Relaxed structures: HfTe2

In HfTe2, one Hf atom in 8 was replaced by Sc or Ta. All runs used one cell of 24 atoms, in which the atoms and the lattice relaxed.

HfTe2 (P63mc), relaxed in rVV10:
{"group": "P6_3mc", "cell": {"a": 4.006, "c": 13.751}, "sites": [["Hf", "2b", "1/3", "2/3", 0.0002], ["Te", "2a", 0, 0, 0.3703], ["Te", "2b", "1/3", "2/3", 0.6293]]}

HfTe2 (P63mc), relaxed in HSE06+D3(BJ):
{"group": "P6_3mc", "cell": {"a": 3.885, "c": 13.171}, "sites": [["Hf", "2b", "1/3", "2/3", 0.0003], ["Te", "2a", 0, 0, 0.3655], ["Te", "2b", "1/3", "2/3", 0.634]]}

Sc substituting for Hf in HfTe2 (P63mc), 1 in 8, relaxed in r2SCAN+D3(BJ):
{"group": "P3m1", "cell": {"a": 7.95, "c": 13.664}, "sites": [["Hf", "1b", "1/3", "2/3", 0.9993], ["Hf", "3d", 0.3335, 0.1667, 0.9993], ["Hf", "3d", 0.5, 0, 0.5002], ["Sc", "1a", 0, 0, 0.5008], ["Te", "1a", 0, 0, 0.872], ["Te", "1b", "1/3", "2/3", 0.3725], ["Te", "1c", "2/3", "1/3", 0.1273], ["Te", "1c", "2/3", "1/3", 0.6287], ["Te", "3d", 0.0002, 0.5001, 0.872], ["Te", "3d", 0.1666, 0.3333, 0.1273], ["Te", "3d", 0.1683, 0.3365, 0.6282], ["Te", "3d", 0.3361, 0.1681, 0.3734]]}

Sc substituting for Hf in HfTe2 (P63mc), 1 in 8, relaxed in rVV10:
{"group": "P3m1", "cell": {"a": 8.042, "c": 13.611}, "sites": [["Hf", "1b", "1/3", "2/3", 0.9994], ["Hf", "3d", 0.3335, 0.1668, 0.9994], ["Hf", "3d", 0.5, 0, 0.5], ["Sc", "1a", 0, 0, 0.5006], ["Te", "1a", 0, 0, 0.8696], ["Te", "1b", "1/3", "2/3", 0.3699], ["Te", "1c", "2/3", "1/3", 0.1301], ["Te", "1c", "2/3", "1/3", 0.631], ["Te", "3d", 0.0002, 0.5001, 0.8695], ["Te", "3d", 0.1666, 0.3333, 0.1301], ["Te", "3d", 0.1679, 0.3358, 0.6302], ["Te", "3d", 0.3353, 0.1677, 0.3711]]}

Sc substituting for Hf in HfTe2 (P63mc), 1 in 8, relaxed in HSE06+D3(BJ):
{"group": "P3m1", "cell": {"a": 7.795, "c": 13.047}, "sites": [["Hf", "1b", "1/3", "2/3", 0.9992], ["Hf", "3d", 0.3335, 0.1668, 0.9991], ["Hf", "3d", 0.5, 0, 0.5001], ["Sc", "1a", 0, 0, 0.5009], ["Te", "1a", 0, 0, 0.8647], ["Te", "1b", "1/3", "2/3", 0.3655], ["Te", "1c", "2/3", "1/3", 0.1348], ["Te", "1c", "2/3", "1/3", 0.6357], ["Te", "3d", 0.0003, 0.5002, 0.8646], ["Te", "3d", 0.1666, 0.3332, 0.1347], ["Te", "3d", 0.1676, 0.3353, 0.635], ["Te", "3d", 0.3346, 0.1673, 0.3668]]}

Ta substituting for Hf in HfTe2 (P63mc), 1 in 8, relaxed in r2SCAN+D3(BJ):
{"group": "P3m1", "cell": {"a": 7.843, "c": 13.804}, "sites": [["Hf", "1b", "1/3", "2/3", 0.9999], ["Hf", "3d", 0.0001, 0.5, 0.5], ["Hf", "3d", 0.3335, 0.1667, 0.9997], ["Ta", "1a", 0, 0, 0.4998], ["Te", "1a", 0, 0, 0.872], ["Te", "1b", "1/3", "2/3", 0.372], ["Te", "1c", "2/3", "1/3", 0.1284], ["Te", "1c", "2/3", "1/3", 0.6287], ["Te", "3d", 0.0001, 0.5001, 0.872], ["Te", "3d", 0.1634, 0.3268, 0.6268], ["Te", "3d", 0.1666, 0.3331, 0.1281], ["Te", "3d", 0.327, 0.1635, 0.3736]]}

Ta substituting for Hf in HfTe2 (P63mc), 1 in 8, relaxed in rVV10:
{"group": "P3m1", "cell": {"a": 7.935, "c": 13.79}, "sites": [["Hf", "1b", "1/3", "2/3", 0.0001], ["Hf", "3d", 0.0001, 0.5001, 0.5], ["Hf", "3d", 0.3335, 0.1668, 0.9997], ["Ta", "1a", 0, 0, 0.4994], ["Te", "1a", 0, 0, 0.8699], ["Te", "1b", "1/3", "2/3", 0.3697], ["Te", "1c", "2/3", "1/3", 0.1308], ["Te", "1c", "2/3", "1/3", 0.6309], ["Te", "3d", 0.0001, 0.5001, 0.8699], ["Te", "3d", 0.1634, 0.3269, 0.6291], ["Te", "3d", 0.1665, 0.333, 0.1305], ["Te", "3d", 0.3274, 0.1637, 0.3712]]}

Ta substituting for Hf in HfTe2 (P63mc), 1 in 8, relaxed in HSE06+D3(BJ):
{"group": "P3m1", "cell": {"a": 7.667, "c": 13.195}, "sites": [["Hf", "1b", "1/3", "2/3", 0], ["Hf", "3d", 0.0001, 0.5001, 0.4999], ["Hf", "3d", 0.3335, 0.1668, 0.9996], ["Ta", "1a", 0, 0, 0.4992], ["Te", "1a", 0, 0, 0.8647], ["Te", "1b", "1/3", "2/3", 0.3647], ["Te", "1c", "2/3", "1/3", 0.1362], ["Te", "1c", "2/3", "1/3", 0.6362], ["Te", "3d", 0.0002, 0.5001, 0.8646], ["Te", "3d", 0.1632, 0.3264, 0.6341], ["Te", "3d", 0.1665, 0.3329, 0.1358], ["Te", "3d", 0.327, 0.1635, 0.3662]]}
